Relaxed structures: Nb6SnPb

In Nb6SnPb, one Sn atom in 4 was replaced by Zn or In. All runs used one cell of 32 atoms, in which the atoms and the lattice relaxed.

Nb6SnPb (Pm-3), relaxed in LAK (VASP):
{"group": "Pm-3", "cell": {"a": 5.41}, "sites": [["Nb", "6g", 0, 0.2532, 0.5], ["Pb", "1a", 0, 0, 0], ["Sn", "1b", 0.5, 0.5, 0.5]]}

Zn substituting for Sn in Nb6SnPb (Pm-3), 1 in 4, relaxed in PBEsol (VASP):
{"group": "Im-3", "cell": {"a": 10.523}, "sites": [["Nb", "24g", 0, 0.244, 0.1209], ["Nb", "24g", 0, 0.2507, 0.3765], ["Pb", "8c", 0.25, 0.25, 0.25], ["Sn", "6b", 0, 0, 0.5], ["Zn", "2a", 0, 0, 0]]}

In substituting for Sn in Nb6SnPb (Pm-3), 1 in 4, relaxed in PBEsol (VASP):
{"group": "Im-3", "cell": {"a": 10.559}, "sites": [["In", "2a", 0, 0, 0], ["Nb", "24g", 0, 0.2496, 0.3767], ["Nb", "24g", 0, 0.251, 0.1228], ["Pb", "8c", 0.25, 0.25, 0.25], ["Sn", "6b", 0, 0, 0.5]]}

In substituting for Sn in Nb6SnPb (Pm-3), 1 in 4, relaxed in LAK (VASP):
{"group": "Im-3", "cell": {"a": 10.822}, "sites": [["In", "2a", 0, 0, 0], ["Nb", "24g", 0, 0.2493, 0.376], ["Nb", "24g", 0, 0.2522, 0.1237], ["Pb", "8c", 0.25, 0.25, 0.25], ["Sn", "6b", 0, 0, 0.5]]}
